Relaxed structures: Tl3CO3F

In Tl3CO3F, a fraction x of the Tl atoms was replaced by Rb. Every composition used one cell of 16 atoms with 6 of these sites, and the atoms and the lattice relaxed.

Tl3CO3F (P63/m), relaxed in SG4 (VASP):
{"group": "P6_3/m", "cell": {"a": 7.494, "c": 6.0}, "sites": [["C", "2d", "1/3", "2/3", 0.75], ["F", "2b", 0, 0, 0], ["O", "6h", 0.1709, 0.4846, 0.75], ["Tl", "6h", 0.084, 0.3364, 0.25]]}

Tl3CO3F (P63/m), relaxed in LDA (SIESTA):
{"group": "P6_3/m", "cell": {"a": 7.337, "c": 5.717}, "sites": [["C", "2c", "1/3", "2/3", 0.25], ["F", "2b", 0, 0, 0], ["O", "6h", 0.1659, 0.6854, 0.25], ["Tl", "6h", 0.0942, 0.7517, 0.75]]}

RbTl2CO3F (P21/m), relaxed in PBEsol (our DFT code):
{"group": "P2_1/m", "cell": {"a": 7.428, "b": 5.966, "c": 7.567, "beta": 118.92}, "sites": [["C", "2e", 0.2932, 0.25, 0.6492], ["F", "2a", 0, 0, 0], ["O", "2e", 0.1281, 0.25, 0.6679], ["O", "2e", 0.2778, 0.25, 0.4705], ["O", "2e", 0.4719, 0.25, 0.8072], ["Rb", "2e", 0.2589, 0.75, 0.3544], ["Tl", "2e", 0.1007, 0.75, 0.7768], ["Tl", "2e", 0.3278, 0.25, 0.0657]]}

RbTl2CO3F (P21/m), relaxed in r2SCAN (our DFT code):
{"group": "P2_1/m", "cell": {"a": 7.476, "b": 5.998, "c": 7.577, "beta": 118.83}, "sites": [["C", "2e", 0.2932, 0.25, 0.6513], ["F", "2a", 0, 0, 0], ["O", "2e", 0.1302, 0.25, 0.6709], ["O", "2e", 0.277, 0.25, 0.473], ["O", "2e", 0.4702, 0.25, 0.8079], ["Rb", "2e", 0.2598, 0.75, 0.3556], ["Tl", "2e", 0.1007, 0.75, 0.7753], ["Tl", "2e", 0.3271, 0.25, 0.0695]]}

Rb2TlCO3F (P21/m), relaxed in PBEsol (our DFT code):
{"group": "P2_1/m", "cell": {"a": 7.44, "b": 6.004, "c": 7.505, "beta": 117.1}, "sites": [["C", "2e", 0.374, 0.25, 0.6998], ["F", "2a", 0, 0, 0], ["O", "2e", 0.2188, 0.25, 0.5275], ["O", "2e", 0.3556, 0.25, 0.8632], ["O", "2e", 0.4437, 0.75, 0.2876], ["Rb", "2e", 0.0825, 0.75, 0.3391], ["Rb", "2e", 0.3454, 0.25, 0.2317], ["Tl", "2e", 0.2302, 0.75, 0.9123]]}

Rb2TlCO3F (P21/m), relaxed in r2SCAN (our DFT code):
{"group": "P2_1/m", "cell": {"a": 7.474, "b": 5.999, "c": 7.541, "beta": 117.35}, "sites": [["C", "2e", 0.3742, 0.25, 0.7], ["F", "2a", 0, 0, 0], ["O", "2e", 0.2197, 0.25, 0.5281], ["O", "2e", 0.3558, 0.25, 0.8618], ["O", "2e", 0.4445, 0.75, 0.2867], ["Rb", "2e", 0.0861, 0.75, 0.3422], ["Rb", "2e", 0.3495, 0.25, 0.2331], ["Tl", "2e", 0.2263, 0.75, 0.9092]]}

Rb2TlCO3F (P21/m), relaxed in SG4 (VASP):
{"group": "P2_1/m", "cell": {"a": 7.482, "b": 6.102, "c": 7.564, "beta": 116.85}, "sites": [["C", "2e", 0.3773, 0.25, 0.7015], ["F", "2a", 0, 0, 0], ["O", "2e", 0.2232, 0.25, 0.5309], ["O", "2e", 0.3587, 0.25, 0.864], ["O", "2e", 0.4414, 0.75, 0.2864], ["Rb", "2e", 0.0783, 0.75, 0.3364], ["Rb", "2e", 0.3437, 0.25, 0.2309], ["Tl", "2e", 0.2315, 0.75, 0.9158]]}

Rb2TlCO3F (P21/m), relaxed in LDA (SIESTA):
{"group": "P2_1/m", "cell": {"a": 7.301, "b": 5.696, "c": 7.336, "beta": 118.28}, "sites": [["C", "2e", 0.3604, 0.25, 0.6884], ["F", "2a", 0, 0, 0], ["O", "2e", 0.1965, 0.25, 0.5086], ["O", "2e", 0.3446, 0.25, 0.8579], ["O", "2e", 0.4533, 0.75, 0.2987], ["Rb", "2e", 0.0969, 0.75, 0.3471], ["Rb", "2e", 0.3527, 0.25, 0.2341], ["Tl", "2e", 0.2264, 0.75, 0.9009]]}

Rb5TlC2O6F2 (Pm), relaxed in PBEsol (our DFT code):
{"group": "Pm", "cell": {"a": 7.485, "b": 5.981, "c": 7.512, "beta": 118.56}, "sites": [["C", "1a", 0.3461, 0, 0.6723], ["C", "1b", 0.644, 0.5, 0.3139], ["F", "2c", 0.0117, 0.257, 0.006], ["O", "1a", 0.1771, 0, 0.5016], ["O", "1a", 0.3427, 0, 0.8433], ["O", "1a", 0.5198, 0, 0.6716], ["O", "1b", 0.461, 0.5, 0.2963], ["O", "1b", 0.6645, 0.5, 0.152], ["O", "1b", 0.8009, 0.5, 0.4909], ["Rb", "1a", 0.343, 0, 0.2307], ["Rb", "1a", 0.7762, 0, 0.1051], ["Rb", "1a", 0.9095, 0, 0.6732], ["Rb", "1b", 0.104, 0.5, 0.3524], ["Rb", "1b", 0.6573, 0.5, 0.7733], ["Tl", "1b", 0.2305, 0.5, 0.9113]]}

Rb3CO3F (P63/m), relaxed in PBEsol (our DFT code) (doubtful: two programs disagree under PBEsol):
{"group": "P6_3/m", "cell": {"a": 7.557, "c": 5.965}, "sites": [["C", "2d", "1/3", "2/3", 0.75], ["F", "2b", 0, 0, 0], ["O", "6h", 0.1632, 0.4928, 0.75], ["Rb", "6h", 0.1076, 0.3347, 0.25]]}

Rb3CO3F (P63/m), relaxed in r2SCAN (our DFT code) (doubtful: two programs disagree under PBEsol):
{"group": "P6_3/m", "cell": {"a": 7.596, "c": 5.936}, "sites": [["C", "2c", "1/3", "2/3", 0.25], ["F", "2b", 0, 0, 0], ["O", "6h", 0.1646, 0.6703, 0.25], ["Rb", "6h", 0.1118, 0.7745, 0.75]]}

Rb3CO3F (P63/m), relaxed in SG4 (VASP):
{"group": "P6_3/m", "cell": {"a": 7.62, "c": 6.076}, "sites": [["C", "2d", "1/3", "2/3", 0.75], ["F", "2b", 0, 0, 0], ["O", "6h", 0.1639, 0.4943, 0.75], ["Rb", "6h", 0.1039, 0.3323, 0.25]]}
